Crystal record: WPt3Te8 (Imm2)

WPt3Te8 was derived from WMo3Te8 (Imm2; itself made from MoTe2 by substitution) by replacing Mo by Pt.

How was it computed?
We optimised the atoms and lattice with plane-wave rev-vdW-DF2 in VASP, keeping the symmetry.

Computing times, on virtual CPUs of a shared server
Method | k-points | One run
rev-vdW-DF2 (VASP) | 9×9×9 | 3.1 min on 12 CPUs
r2SCAN+rVV10 (VASP) | 9×9×9 | 5.8 min on 16 CPUs
One run is the wall time to compute the 12-atom cell from scratch, at fixed geometry with those k-points, plus any analysis of its bands, orbitals and charges, which differs between methods.

A machine-learned potential finds that this structure, once disturbed, distorts and gains at least 36 meV per atom. The density of states is a broadened average over interpolated bands, and can be 20% or more from the value at the Fermi level itself.

What does the calculation predict?
Property | rev-vdW-DF2
Formation energy (eV/atom) | −0.036
Volume per atom (Å³) | 26.16
Density of states within 0.4 eV of E_F (states/eV per atom) | 0.61

It has no band gap in rev-vdW-DF2, and the states at the Fermi level are mainly Te p and W d. Local-orbital optB88-vdW in the program CP2K disagrees on the volume per atom, giving 28.30 Å³.

Where are the atoms?
data_WPt3Te8
_symmetry_space_group_name_H-M 'Imm2'
_symmetry_Int_Tables_number 44
_cell_length_a 3.747
_cell_length_b 25.4
_cell_length_c 6.598
_cell_angle_alpha 90
_cell_angle_beta 90
_cell_angle_gamma 90
loop_
_atom_site_label
_atom_site_fract_x
_atom_site_fract_y
_atom_site_fract_z
Pt1 0 0 0.2278
Pt2 0 0.2532 0.6654
Te1 0 0.1864 0.3455
Te2 0 0.0626 0.684
Te3 0 0.315 0.3195
Te4 0 0.426 0.6797
W1 0 0.5 0.3842